ZrMo2C (P63/mmc)

This crystal was modelled from ZrW2C (P63/mmc; itself made from Ti2AlC by substitution) by replacing W by Mo.

The geometry is from r2SCAN (our DFT code, 500 eV cutoff) under symmetry constraints. Values from the hybrid HSE06 (our DFT code), PBEsol (our DFT code) and the hybrid HSE12s+SOC (our DFT code) follow a separate relaxation.

Computing times, on virtual CPUs of a shared AMD EPYC server
Method | k-points | One run
r2SCAN (our DFT code) | 13×13×2 | 42 s on 1 CPU
r2SCAN (GPAW) | 13×13×2 | not given
PBEsol (our DFT code) | 13×13×2 | 22 s on 1 CPU
SCAN+rVV10 (VASP) | 13×13×2 | not given
r2SCAN+SOC (our DFT code) | 13×13×2 | 82 s on 1 CPU
HSE06 (our DFT code) | 11×11×2 | 32 s on 4 CPUs
HSE12s+SOC (our DFT code) | 11×11×2 | 1.7 min on 12 CPUs
PBEsol+DMFT (w2dynamics) | 16×16×4 | not given
One run is the wall time to compute the 8-atom cell from scratch, at fixed geometry with those k-points, plus any analysis of its bands, orbitals and charges, which differs between methods. DMFT's k-points and times are for primitive cells, which can have fewer atoms, and one run covers its bands and all the iterations of its loop.

A machine-learned potential finds that this structure, once disturbed, distorts and gains at least 21 meV per atom. The formation energy's elemental references include diamond-cubic C. HSE06 tends to make a metal's bands too wide and its moments too large, so a GGA is often nearer to measurement. HSE12s+SOC tends to make a metal's bands too wide and its moments too large, so a GGA is often nearer to measurement. HSE12s is a refit of the screened hybrid HSE06, with more exact exchange of half the range. The density of states is a broadened average over interpolated bands, and can be 20% or more from the value at the Fermi level itself.

The crystal is hexagonal (P63/mmc). Its primitive cell in extended XYZ format, in Å:
8
Lattice="3.0867 0 0 -1.5433 2.6732 0 0 0 14.5851" pbc="T T T"
C 0 0 0
C 0 0 7.293
Zr 0 1.782 10.939
Zr 1.543 0.891 3.646
Mo 0 1.782 1.152
Mo 1.543 0.891 8.445
Mo 1.543 0.891 13.433
Mo 0 1.782 6.141

At 0 K, PBEsol finds it unstable against strain.

Method | Formation energy (eV/atom) | Volume per atom (Å³) | Density of states at E_F (states/eV per atom) | Highest phonon at Γ (cm⁻¹)
r2SCAN | −0.062 | 15.04 | 0.70 | n/a
HSE06 | −0.050 | 14.79 | 0.44 | 643
PBEsol | −0.077 | 14.72 | 0.85 | 637
HSE12s+SOC | n/a | 14.73 | 0.49 | n/a

It has no band gap in r2SCAN, and the states at the Fermi level are mainly Mo d and Zr d. It has none in HSE06 or HSE12s+SOC either. Dynamical mean-field theory (PBEsol+DMFT in w2dynamics; U = 3.2 eV and J = 0.53 eV on Mo d) describes the paramagnet at 600 K. Such results depend on U and J. The paramagnet is a Fermi liquid. It has a mass enhancement of 1.1 and no large unscreened d moment.